MgCd2TeO6 (Fm-3m)

MgCd2TeO6 was derived from MgPb2TeO6 (Fm-3m) by replacing Pb by Cd.

We optimised the atoms and lattice with plane-wave PBE in VASP, keeping the symmetry. For comparison we relaxed it with the machine-learned potential SevenNet-l3i5, r2SCAN (our DFT code) and PBEsol (our DFT code).

Computing times, on virtual CPUs of a shared Intel Xeon (Granite Rapids) server
Method | k-points | One run
PBE (VASP) | 7×7×7 | not given
PBEsol (our DFT code) | 7×7×7 | 6.1 s on 1 CPU
r2SCAN (our DFT code) | 7×7×7 | 15 s on 1 CPU
SevenNet-l3i5 | n/a | 1.6 s on 1 CPU
One run is the wall time to compute the 10-atom cell from scratch, at fixed geometry with those k-points, plus any analysis of its bands, orbitals and charges, which differs between methods.

A machine-learned potential finds that this structure, once disturbed, distorts and gains at least 215 meV per atom. The density of states is a broadened average over interpolated bands, and can be 20% or more from the value at the Fermi level itself. The orbitals' densities at the program's own Fermi level add up to more than the PBE density of states. Two such values in three are over 10% too low, and some by half. Spin-orbit coupling is left out of the properties listed below, though the crystal holds Te.

The crystal is cubic, Fm-3m (No. 225), with a = 7.869 Å. Its sites are O 24e (0, 0, 0.256); Mg 4a (0, 0, 0); Te 4b (0, 0, 1/2); Cd 8c (1/4, 1/4, 1/4).

At 0 K, r2SCAN finds it unstable, with imaginary vibration at the zone centre (down to 311i cm⁻¹).

Property | Method and value
Band gap (eV) | PBE gives 0.00, r2SCAN gives 0.64, PBEsol gives 0.00
Formation energy (eV/atom) | PBE gives −1.232, SevenNet-l3i5 gives −1.241, r2SCAN gives −1.431, PBEsol gives −1.261
Volume per atom (Å³) | PBE gives 12.18, SevenNet-l3i5 gives 12.30, r2SCAN gives 11.67, PBEsol gives 11.72
Density of states at E_F (states/eV per atom) | PBE gives 0.02, PBEsol gives 0.02
Highest phonon at Γ (cm⁻¹) | SevenNet-l3i5 gives 808, r2SCAN gives 871

It has no band gap in PBE, and the states at the Fermi level are mainly O p.